Crystal record: Sr2Au2Bi (Immm)

Sr2Au2Bi was modelled from Sr2Au2Bi (Cmmm) by relaxing it anew from a structure of space group Immm.

r2SCAN: meta-GGA DFT (our DFT code), gave the structure
HSE06: hybrid DFT (our DFT code), relaxed for itself
PBEsol: plane-wave DFT (our DFT code), relaxed for itself
RPA@r2SCAN: random-phase approximation (VASP), at the r2SCAN geometry

Computing times, on virtual CPUs of a shared AMD EPYC server
Method | k-points | One run
r2SCAN (our DFT code) | 10×10×10 | 1.7 min on 1 CPU
r2SCAN (VASP) | 10×10×10 | not given
PBEsol (our DFT code) | 10×10×10 | 80 s on 1 CPU
mBEEF (VASP) | 10×10×10 | not given
r2SCAN+SOC (our DFT code) | 10×10×10 | 1.7 min on 2 CPUs
HSE06 (our DFT code) | 10×10×10 | 40 s on 16 CPUs
HSEsol (our DFT code) | 10×10×10 | 38 s on 16 CPUs
RPA@r2SCAN (VASP) | n/a | not given
One run is the wall time to compute the 5-atom cell from scratch, at fixed geometry with those k-points, plus any analysis of its bands, orbitals and charges, which differs between methods. The RPA's time for a cell covers about twenty starts of its program, on the primitive cell and several k-meshes, which count as one run.

The RPA's numerical error is about 5 meV per atom in a crystal with a clear gap and 15 in one without, or at times three times that, so it doesn't resolve smaller differences. HSE06 tends to make a metal's bands too wide and its moments too large, so a GGA is often nearer to measurement. The density of states is a broadened average over interpolated bands, and can be 20% or more from the value at the Fermi level itself.

The crystal is orthorhombic (Immm). Its primitive cell in POSCAR format:
Sr2Au2Bi
1.0
-2.3923 3.4238 4.3689
2.3923 -3.4238 4.3689
2.3923 3.4238 -4.3689
Sr Au Bi
2 2 1
Direct
0.2889 0.2889 0
0.7111 0.7111 0
0.2986 0 0.2986
0.7014 0 0.7014
0 0.5 0.5

Formation energy (eV/atom): r2SCAN gives −0.833, HSE06 gives −0.758, PBEsol gives −0.741, RPA@r2SCAN gives −0.769
Volume per atom (Å³): r2SCAN gives 28.63, HSE06 gives 28.92, PBEsol gives 27.61
Density of states at E_F (states/eV per atom): r2SCAN gives 0.38, HSE06 gives 0.36, PBEsol gives 0.43
Highest phonon at Γ (cm⁻¹): PBEsol gives 140

It has no band gap in r2SCAN. It has none in HSE06 or HSEsol either.

At 0 K, PBEsol finds no imaginary vibration at the zone centre. In r2SCAN another structure, of space group Cmmm, lies 59 meV/atom lower. In RPA@r2SCAN (VASP), at the r2SCAN geometry, another structure, of space group Cmmm, lies 57 meV/atom lower.